Relaxed structures: SrMg2Hg6

In SrMg2Hg6, every Mg atom was replaced by Ag or Cd. Each began in the structure of SrMg2Hg6, and the atoms and the lattice relaxed within its symmetry.

SrMg2Hg6 (Immm), unstable to distortion according to a learned potential, relaxed in PBEsol:
{"group": "Immm", "cell": {"a": 3.673, "b": 8.261, "c": 14.134}, "sites": [["Hg", "4h", 0, 0.1705, 0.5], ["Hg", "8l", 0, 0.3236, 0.3197], ["Mg", "4j", 0, 0.5, 0.1393], ["Sr", "2a", 0, 0, 0]]}

SrAg2Hg6 (Immm), unstable to distortion according to a learned potential, relaxed in HSE06:
{"group": "Immm", "cell": {"a": 4.038, "b": 8.621, "c": 13.326}, "sites": [["Ag", "4j", 0, 0.5, 0.1181], ["Hg", "4h", 0, 0.1741, 0.5], ["Hg", "8l", 0, 0.3311, 0.3099], ["Sr", "2a", 0, 0, 0]]}

SrCd2Hg6 (Immm), unstable to distortion according to a learned potential, relaxed in r2SCAN:
{"group": "Immm", "cell": {"a": 3.924, "b": 8.478, "c": 14.043}, "sites": [["Cd", "4j", 0, 0.5, 0.1323], ["Hg", "4h", 0, 0.1738, 0.5], ["Hg", "8l", 0, 0.3256, 0.3164], ["Sr", "2a", 0, 0, 0]]}

SrCd2Hg6 (Immm), unstable to distortion according to a learned potential, relaxed in HSE06:
{"group": "Immm", "cell": {"a": 3.949, "b": 8.429, "c": 14.158}, "sites": [["Cd", "4j", 0, 0.5, 0.1342], ["Hg", "4h", 0, 0.1732, 0.5], ["Hg", "8l", 0, 0.3236, 0.3177], ["Sr", "2a", 0, 0, 0]]}

SrAg2Hg6 (Immm), held on the lattice of SrMg2Hg6, relaxed in PBEsol:
{"group": "Immm", "cell": {"a": 3.673, "b": 8.261, "c": 14.134}, "sites": [["Ag", "4j", 0, 0.5, 0.1368], ["Hg", "4h", 0, 0.1696, 0.5], ["Hg", "8l", 0, 0.3231, 0.318], ["Sr", "2a", 0, 0, 0]]}

SrAg2Hg6 (Immm), held on the lattice of SrMg2Hg6, relaxed in r2SCAN:
{"group": "Immm", "cell": {"a": 3.873, "b": 8.317, "c": 13.932}, "sites": [["Ag", "4j", 0, 0.5, 0.1283], ["Hg", "4h", 0, 0.1724, 0.5], ["Hg", "8l", 0, 0.3251, 0.3145], ["Sr", "2a", 0, 0, 0]]}

SrAg2Hg6 (Immm), held on the lattice of SrMg2Hg6, relaxed in HSE06:
{"group": "Immm", "cell": {"a": 3.874, "b": 8.334, "c": 14.086}, "sites": [["Ag", "4j", 0, 0.5, 0.1318], ["Hg", "4h", 0, 0.1713, 0.5], ["Hg", "8l", 0, 0.3232, 0.3162], ["Sr", "2a", 0, 0, 0]]}
